Crystal record: HoMnAl3Si (Pmma)

The starting structure is that of NdCoAl4 (Pmma), with Nd replaced by Ho, Co replaced by Mn, and the Al on one of its sites replaced by Si.

VASP relaxed the atoms and the lattice in PBE, with PBE PAW potentials (Al, Si, Mn_pv, Ho_3), a 520 eV cutoff, Gaussian smearing of 0.1 eV and 4×7×4 k-points along the computed cell's own vectors. The spins are collinear and spin–orbit coupling is left out, so no moment has an orbital part. An atom's moment is the part within a sphere round it, so the atoms' moments needn't add up to the cell's. In a test, a search of spin orders like the one below ended with antiparallel spins for three in four known antiferromagnets, and with parallel ones for seven in eight ferromagnets.

Computing times, on virtual CPUs of a shared Intel Xeon server
Method | k-points | Work | Runs | Total CPU time
PBE (VASP) | 4×7×4 | 1 cell of 12 atoms, relaxed | 7 | 4.6 h
A total includes any relaxation, mostly from another method's geometry, and further runs for band edges, spin states, other properties or references, whose cells and meshes can differ.

The 4f electrons of Ho are frozen in the core, as in Ho³⁺, so no computed moment includes theirs. By Hund's rules the free ion has 10 μB, from spin and orbit together, and a crystal's field can lower that. The PBE formation energy is against the pure elements, each relaxed by the same method, and has no fitted corrections. In a test on known compounds, such values lay typically 0.05 eV per atom from measured enthalpies, and over 0.18 in one case of ten. It doesn't show whether the crystal is stable against other compounds.

Property | Method and value
Net spin moment of the 12-atom cell, without the 4f electrons of Ho | PBE gives 0.08 μB
Formation energy | PBE gives −0.416 eV/atom
Volume | PBE gives 16.85 Å³ per atom

In PBE the state given has no atom with a moment of 0.1 μB or more, and no gap or one of under 0.1 eV. Its spins started with sizes of 4 μB on Mn. The crystal was first relaxed from a start with parallel spins, and two other patterns of signs were then tried at that geometry. The first state is the one given. The nearest other had no atom with a moment of 0.1 μB or more, with a net moment of 0.00 μB for this cell, and lay 2 meV per atom of Mn above it. So small a difference leaves the true order open. The relaxation kept the symmetry of the atoms and their starting spins. Any distortions of under 0.02 Å were then averaged out.

The crystal is orthorhombic, Pmma (No. 51), with a = 7.473 Å, b = 4.077 Å, c = 6.637 Å. These and the sites are of the conventional cell, and the computed one has 12 atoms.

Element | Site | Position | Spin moment in PBE, without the 4f electrons of Ho (μB)
Al | 2f | 3/4, 1/2, 0.0482 | 0.00
Al | 4j | 0.0696, 1/2, 0.3075 | 0.00
Si | 2a | 0, 0, 0 | 0.00
Mn | 2e | 1/4, 0, 0.1764 | 0.05
Ho | 2e | 1/4, 0, 0.6250 | 0.00